Crystal record: Y8Co5C12 (C2/m)

The starting structure is that of Y8Rh5C12 (C2/m), with Rh replaced by Co.

Method
VASP relaxed the atoms and the lattice in PBE, with PBE PAW potentials (C, Co, Y_sv), a 520 eV cutoff, Gaussian smearing of 0.1 eV and 7×4×7 k-points along the computed cell's own vectors. The spins are collinear and spin–orbit coupling is left out, so no moment has an orbital part. An atom's moment is the part within a sphere round it, so the atoms' moments needn't add up to the cell's.

Computing times, on virtual CPUs of a shared Intel Xeon server
Method | k-points | Work | Runs | Total CPU time
PBE (VASP) | 7×4×7 | 1 cell of 25 atoms, relaxed | 4 | 22 h
A total includes any relaxation, mostly from another method's geometry, and further runs for band edges, spin states, other properties or references, whose cells and meshes can differ.

The PBE formation energy is against the pure elements, each relaxed by the same method, and has no fitted corrections. In a test on known compounds, such values lay typically 0.05 eV per atom from measured enthalpies, and over 0.18 in one case of ten. It doesn't show whether the crystal is stable against other compounds.

Results
Net spin moment of the 25-atom cell: PBE gives 0.00 μB
Formation energy: PBE gives −0.289 eV/atom
Volume: PBE gives 14.05 Å³ per atom

In PBE the state given has no atom with a moment of 0.1 μB or more, and no gap or one of under 0.1 eV. Its spins started with sizes of 2.5 μB on Co. The crystal was first relaxed from a start with parallel spins, and two other patterns of signs were then tried at that geometry. Both ended with much the same moments as the first. An order that wasn't tried may lie lower. The relaxation kept the symmetry of the atoms and their starting spins. Any distortions of under 0.02 Å were then averaged out.

Structure
The crystal is monoclinic, C2/m (No. 12), with a = 27.218 Å, b = 3.580 Å, c = 7.213 Å, β = 91.8°. These and the sites are of the conventional cell, and the computed one has 25 atoms.

Element | Site | Position | Spin moment in PBE (μB)
C | 4i | 0.0227, 0, 0.7649 | 0.00
C | 4i | 0.0500, 0, 0.6149 | 0.00
C | 4i | 0.1639, 0, 0.3547 | 0.00
C | 4i | 0.2139, 0, 0.3721 | 0.00
C | 4i | 0.8427, 0, 0.0629 | 0.00
C | 4i | 0.7964, 0, 0.1253 | 0.00
Co | 2a | 0, 0, 0 | 0.00
Co | 4i | 0.1059, 0, 0.4794 | 0.00
Co | 4i | 0.1181, 0, 0.1414 | 0.00
Y | 4i | 0.7065, 0, 0.1289 | 0.00
Y | 4i | 0.3003, 0, 0.3894 | 0.00
Y | 4i | 0.4148, 0, 0.1572 | 0.00
Y | 4i | 0.5449, 0, 0.3084 | 0.00